Relaxed structures: YTiSi

One point defect at a time was put into YTiSi: Si vacancy; Ti vacancy; H interstitial. The perfect cell has 24 atoms. Its lattice was held, and the atoms relaxed.

A neutral Si vacancy in YTiSi (P4/nmm), 24-atom cell, spin-polarized, relaxed in PBE:
{"group": "I4mm", "cell": {"a": 8.073, "c": 15.18}, "sites": [["Si", "2a", 0, 0, 0.1321], ["Si", "4b", 0, 0.5, 0.1306], ["Si", "8c", 0.2499, 0.2499, 0.8685], ["Ti", "8d", 0, 0.2489, 0.7511], ["Ti", "8d", 0, 0.2506, 0.2498], ["Y", "2a", 0, 0, 0.4202], ["Y", "2a", 0, 0, 0.9215], ["Y", "4b", 0, 0.5, 0.4236], ["Y", "8c", 0.2466, 0.2466, 0.0772]]}

A neutral Ti vacancy in YTiSi (P4/nmm), 24-atom cell, spin-polarized, relaxed in PBE:
{"group": "I-4m2", "cell": {"a": 8.073, "c": 15.18}, "sites": [["Si", "8i", 0, 0.2551, 0.3865], ["Si", "8i", 0, 0.2571, 0.8771], ["Ti", "2b", 0, 0, 0.5], ["Ti", "4f", 0, 0.5, 0.504], ["Ti", "8g", 0.2387, 0.2387, 0], ["Y", "8i", 0, 0.2437, 0.6722], ["Y", "8i", 0, 0.2454, 0.1718]]}

A neutral H interstitial in YTiSi (P4/nmm), 24-atom cell, spin-polarized, relaxed in PBE:
{"group": "I-4m2", "cell": {"a": 8.073, "c": 15.18}, "sites": [["H", "2c", 0, 0.5, 0.25], ["Si", "8i", 0, 0.2462, 0.1141], ["Si", "8i", 0, 0.2481, 0.62], ["Ti", "2a", 0, 0, 0], ["Ti", "2b", 0, 0, 0.5], ["Ti", "4f", 0, 0.5, 0.5019], ["Ti", "8g", 0.2473, 0.2473, 0.5], ["Y", "8i", 0, 0.2496, 0.8274], ["Y", "8i", 0, 0.2582, 0.326]]}
